Relaxed structures: ZnO

In ZnO, one Zn atom in 18 was replaced by Na, Hf or Ta. All runs used one cell of 36 atoms, in which the atoms and the lattice relaxed.

ZnO (P63mc), relaxed in vdW-DF3-opt2 (Quantum ESPRESSO):
{"group": "P6_3mc", "cell": {"a": 3.249, "c": 5.255}, "sites": [["O", "2b", "1/3", "2/3", 0.8787], ["Zn", "2b", "1/3", "2/3", 0.5003]]}

Na substituting for Zn in ZnO (P63mc), 1 in 18, spin-polarized, relaxed in r2SCAN (VASP):
{"group": "R3m", "cell": {"a": 9.75, "c": 15.736}, "sites": [["Na", "3a", 0, 0, 0.891], ["O", "3a", 0, 0, 0.031], ["O", "3a", 0, 0, 0.3484], ["O", "3a", 0, 0, 0.6808], ["O", "9b", 0.2118, 0.4237, 0.5101], ["O", "9b", 0.2213, 0.4427, 0.8514], ["O", "9b", 0.2222, 0.4444, 0.1813], ["O", "18c", 0.0013, 0.3344, 0.6812], ["Zn", "3a", 0, 0, 0.2209], ["Zn", "3a", 0, 0, 0.5539], ["Zn", "9b", 0.2218, 0.4437, 0.7242], ["Zn", "9b", 0.2219, 0.4437, 0.388], ["Zn", "9b", 0.2219, 0.4438, 0.0549], ["Zn", "18c", 0.0006, 0.335, 0.2218]]}

Na substituting for Zn in ZnO (P63mc), 1 in 18, spin-polarized, relaxed in PBEsol (VASP):
{"group": "R3m", "cell": {"a": 9.738, "c": 15.75}, "sites": [["Na", "3a", 0, 0, 0.8911], ["O", "3a", 0, 0, 0.0314], ["O", "3a", 0, 0, 0.3482], ["O", "3a", 0, 0, 0.6807], ["O", "9b", 0.2116, 0.4232, 0.5098], ["O", "9b", 0.2212, 0.4423, 0.8514], ["O", "9b", 0.2221, 0.1111, 0.5145], ["O", "18c", 0.0014, 0.3346, 0.6811], ["Zn", "3a", 0, 0, 0.2208], ["Zn", "3a", 0, 0, 0.5539], ["Zn", "9b", 0.2217, 0.4435, 0.388], ["Zn", "9b", 0.2218, 0.4436, 0.7245], ["Zn", "9b", 0.222, 0.4439, 0.0551], ["Zn", "18c", 0.0009, 0.3354, 0.2219]]}

Hf substituting for Zn in ZnO (P63mc), 1 in 18, relaxed in r2SCAN (VASP):
{"group": "R3m", "cell": {"a": 9.84, "c": 15.823}, "sites": [["Hf", "3a", 0, 0, 0.8834], ["O", "3a", 0, 0, 0.0077], ["O", "3a", 0, 0, 0.3479], ["O", "3a", 0, 0, 0.6909], ["O", "9b", 0.2189, 0.1095, 0.5165], ["O", "9b", 0.222, 0.111, 0.8491], ["O", "9b", 0.2221, 0.1111, 0.1812], ["O", "18c", 0.0006, 0.336, 0.6818], ["Zn", "3a", 0, 0, 0.2225], ["Zn", "3a", 0, 0, 0.5604], ["Zn", "9b", 0.2187, 0.4375, 0.3836], ["Zn", "9b", 0.2189, 0.1094, 0.3899], ["Zn", "9b", 0.2189, 0.4378, 0.7237], ["Zn", "18c", 0.0036, 0.343, 0.8898]]}

Hf substituting for Zn in ZnO (P63mc), 1 in 18, relaxed in PBEsol (VASP):
{"group": "R3m", "cell": {"a": 9.816, "c": 15.832}, "sites": [["Hf", "3a", 0, 0, 0.884], ["O", "3a", 0, 0, 0.0082], ["O", "3a", 0, 0, 0.3483], ["O", "3a", 0, 0, 0.6894], ["O", "9b", 0.2192, 0.1096, 0.5162], ["O", "9b", 0.2219, 0.1109, 0.1812], ["O", "9b", 0.2221, 0.111, 0.8488], ["O", "18c", 0.0008, 0.336, 0.6817], ["Zn", "3a", 0, 0, 0.2232], ["Zn", "3a", 0, 0, 0.5599], ["Zn", "9b", 0.219, 0.438, 0.7239], ["Zn", "9b", 0.2191, 0.4381, 0.3836], ["Zn", "9b", 0.2195, 0.1098, 0.3899], ["Zn", "18c", 0.0035, 0.3428, 0.8899]]}

Ta substituting for Zn in ZnO (P63mc), 1 in 18, relaxed in r2SCAN (VASP):
{"group": "R3m", "cell": {"a": 9.881, "c": 15.898}, "sites": [["O", "3a", 0, 0, 0.3481], ["O", "3a", 0, 0, 0.6933], ["O", "3a", 0, 0, 0.9991], ["O", "9b", 0.2134, 0.1067, 0.8502], ["O", "9b", 0.2181, 0.1091, 0.5168], ["O", "9b", 0.222, 0.4441, 0.848], ["O", "18c", 0.0007, 0.3366, 0.6822], ["Ta", "3a", 0, 0, 0.8809], ["Zn", "3a", 0, 0, 0.2226], ["Zn", "3a", 0, 0, 0.5611], ["Zn", "9b", 0.2169, 0.4338, 0.7244], ["Zn", "9b", 0.2183, 0.1091, 0.3903], ["Zn", "9b", 0.2186, 0.4372, 0.3804], ["Zn", "18c", 0.0058, 0.347, 0.8909]]}

Ta substituting for Zn in ZnO (P63mc), 1 in 18, relaxed in PBEsol (VASP):
{"group": "R3m", "cell": {"a": 9.849, "c": 15.932}, "sites": [["O", "3a", 0, 0, 0.0002], ["O", "3a", 0, 0, 0.3481], ["O", "3a", 0, 0, 0.6907], ["O", "9b", 0.2131, 0.1065, 0.8501], ["O", "9b", 0.2184, 0.1092, 0.516], ["O", "9b", 0.2222, 0.1111, 0.1812], ["O", "18c", 0.0008, 0.3364, 0.682], ["Ta", "3a", 0, 0, 0.8824], ["Zn", "3a", 0, 0, 0.2233], ["Zn", "3a", 0, 0, 0.5602], ["Zn", "9b", 0.2167, 0.4335, 0.725], ["Zn", "9b", 0.2188, 0.1094, 0.3903], ["Zn", "9b", 0.2191, 0.4383, 0.3809], ["Zn", "18c", 0.0058, 0.3472, 0.8911]]}

Ta substituting for Zn in ZnO (P63mc), 1 in 18, relaxed in vdW-DF3-opt2 (Quantum ESPRESSO):
{"group": "R3m", "cell": {"a": 9.887, "c": 16.037}, "sites": [["O", "3a", 0, 0, 0.0005], ["O", "3a", 0, 0, 0.3478], ["O", "3a", 0, 0, 0.69], ["O", "9b", 0.212, 0.106, 0.8501], ["O", "9b", 0.2185, 0.1093, 0.5158], ["O", "9b", 0.2221, 0.4442, 0.8479], ["O", "18c", 0.0008, 0.3364, 0.6818], ["Ta", "3a", 0, 0, 0.8833], ["Zn", "3a", 0, 0, 0.2232], ["Zn", "3a", 0, 0, 0.5601], ["Zn", "9b", 0.2164, 0.4328, 0.7253], ["Zn", "9b", 0.2187, 0.1094, 0.3903], ["Zn", "9b", 0.2193, 0.4385, 0.3809], ["Zn", "18c", 0.0057, 0.3474, 0.8913]]}
